Relaxed structures: Ba4SrIn6

In Ba4SrIn6, one In atom in 18 (10-fold site) was replaced by Al or Ga. All runs used one cell of 33 atoms, in which the atoms and the lattice relaxed.

Ba4SrIn6 (P-6m2), relaxed in r2SCAN:
{"group": "P-6m2", "cell": {"a": 6.342, "c": 11.398}, "sites": [["Ba", "2g", 0, 0, 0.3249], ["Ba", "2h", "1/3", "2/3", 0.1959], ["In", "1a", 0, 0, 0], ["In", "2i", "2/3", "1/3", 0.2966], ["In", "3k", 0.0163, 0.5082, 0.5], ["Sr", "1e", "2/3", "1/3", 0]]}

Ba4SrIn6 (P-6m2), relaxed in PBEsol:
{"group": "P-6m2", "cell": {"a": 6.233, "c": 11.248}, "sites": [["Ba", "2g", 0, 0, 0.3255], ["Ba", "2h", "1/3", "2/3", 0.1969], ["In", "1a", 0, 0, 0], ["In", "2i", "2/3", "1/3", 0.293], ["In", "3k", 0.0148, 0.5074, 0.5], ["Sr", "1e", "2/3", "1/3", 0]]}

Ba4SrIn6 (P-6m2), relaxed in HSE06:
{"group": "P-6m2", "cell": {"a": 6.361, "c": 11.419}, "sites": [["Ba", "2g", 0, 0, 0.326], ["Ba", "2h", "1/3", "2/3", 0.1952], ["In", "1a", 0, 0, 0], ["In", "2i", "2/3", "1/3", 0.297], ["In", "3k", 0.0165, 0.5082, 0.5], ["Sr", "1e", "2/3", "1/3", 0]]}

Al substituting for In (10-fold site) in Ba4SrIn6 (P-6m2), 1 in 18, relaxed in r2SCAN:
{"group": "P31m", "cell": {"a": 10.966, "c": 11.366}, "sites": [["Al", "1a", 0, 0, 0.692], ["Ba", "3c", 0, 0.3321, 0.6762], ["Ba", "3c", 0, 0.3339, 0.3252], ["Ba", "3c", 0, 0.6676, 0.196], ["Ba", "3c", 0, 0.6697, 0.8034], ["In", "1a", 0, 0, 0.2956], ["In", "2b", "1/3", "2/3", 0.2972], ["In", "2b", "1/3", "2/3", 0.704], ["In", "3c", 0, 0.3316, 0.0001], ["In", "3c", 0, 0.8272, 0.5029], ["In", "6d", 0.1583, 0.6671, 0.5005], ["Sr", "1a", 0, 0, 0.9947], ["Sr", "2b", "1/3", "2/3", 0.0004]]}

Al substituting for In (10-fold site) in Ba4SrIn6 (P-6m2), 1 in 18, relaxed in PBEsol:
{"group": "P31m", "cell": {"a": 10.78, "c": 11.21}, "sites": [["Al", "1a", 0, 0, 0.6962], ["Ba", "3c", 0, 0.3297, 0.8026], ["Ba", "3c", 0, 0.3325, 0.1967], ["Ba", "3c", 0, 0.6663, 0.3258], ["Ba", "3c", 0, 0.6681, 0.6757], ["In", "1a", 0, 0, 0.2919], ["In", "2b", "1/3", "2/3", 0.2935], ["In", "2b", "1/3", "2/3", 0.7076], ["In", "3c", 0, 0.1725, 0.5027], ["In", "3c", 0, 0.6684, 0.0003], ["In", "6d", 0.159, 0.492, 0.5005], ["Sr", "1a", 0, 0, 0.9944], ["Sr", "2b", "1/3", "2/3", 0.0003]]}

Al substituting for In (10-fold site) in Ba4SrIn6 (P-6m2), 1 in 18, relaxed in HSE06:
{"group": "P31m", "cell": {"a": 10.996, "c": 11.387}, "sites": [["Al", "1a", 0, 0, 0.3081], ["Ba", "3c", 0, 0.3305, 0.1962], ["Ba", "3c", 0, 0.3326, 0.8047], ["Ba", "3c", 0, 0.666, 0.6735], ["Ba", "3c", 0, 0.6685, 0.3248], ["In", "1a", 0, 0, 0.7047], ["In", "2b", "1/3", "2/3", 0.2961], ["In", "2b", "1/3", "2/3", 0.7022], ["In", "3c", 0, 0.1729, 0.4973], ["In", "3c", 0, 0.6682, 0.9998], ["In", "6d", 0.1582, 0.4911, 0.4994], ["Sr", "1a", 0, 0, 0.0063], ["Sr", "2b", "1/3", "2/3", 0.9994]]}

Ga substituting for In (10-fold site) in Ba4SrIn6 (P-6m2), 1 in 18, relaxed in r2SCAN:
{"group": "P31m", "cell": {"a": 10.95, "c": 11.355}, "sites": [["Ba", "3c", 0, 0.3311, 0.1974], ["Ba", "3c", 0, 0.3317, 0.8051], ["Ba", "3c", 0, 0.6657, 0.6743], ["Ba", "3c", 0, 0.6701, 0.3231], ["Ga", "1a", 0, 0, 0.3054], ["In", "1a", 0, 0, 0.7071], ["In", "2b", "1/3", "2/3", 0.2955], ["In", "2b", "1/3", "2/3", 0.7021], ["In", "3c", 0, 0.1712, 0.4974], ["In", "3c", 0, 0.6676, 0.9996], ["In", "6d", 0.158, 0.4907, 0.4989], ["Sr", "1a", 0, 0, 0.01], ["Sr", "2b", "1/3", "2/3", 0.9991]]}

Ga substituting for In (10-fold site) in Ba4SrIn6 (P-6m2), 1 in 18, relaxed in PBEsol:
{"group": "P31m", "cell": {"a": 10.767, "c": 11.197}, "sites": [["Ba", "3c", 0, 0.33, 0.3234], ["Ba", "3c", 0, 0.3341, 0.6736], ["Ba", "3c", 0, 0.6681, 0.8043], ["Ba", "3c", 0, 0.6698, 0.1986], ["Ga", "1a", 0, 0, 0.3019], ["In", "1a", 0, 0, 0.7109], ["In", "2b", "1/3", "2/3", 0.2918], ["In", "2b", "1/3", "2/3", 0.7058], ["In", "3c", 0, 0.3324, 0.999], ["In", "3c", 0, 0.8289, 0.4976], ["In", "6d", 0.1588, 0.6672, 0.4989], ["Sr", "1a", 0, 0, 0.0104], ["Sr", "2b", "1/3", "2/3", 0.9992]]}

Ga substituting for In (10-fold site) in Ba4SrIn6 (P-6m2), 1 in 18, relaxed in HSE06:
{"group": "P31m", "cell": {"a": 10.985, "c": 11.378}, "sites": [["Ba", "3c", 0, 0.3297, 0.6757], ["Ba", "3c", 0, 0.3344, 0.3269], ["Ba", "3c", 0, 0.668, 0.1944], ["Ba", "3c", 0, 0.6682, 0.8032], ["Ga", "1a", 0, 0, 0.6941], ["In", "1a", 0, 0, 0.2928], ["In", "2b", "1/3", "2/3", 0.2985], ["In", "2b", "1/3", "2/3", 0.7044], ["In", "3c", 0, 0.3327, 0.0004], ["In", "3c", 0, 0.8285, 0.5022], ["In", "6d", 0.1579, 0.6672, 0.5012], ["Sr", "1a", 0, 0, 0.9896], ["Sr", "2b", "1/3", "2/3", 0.0011]]}
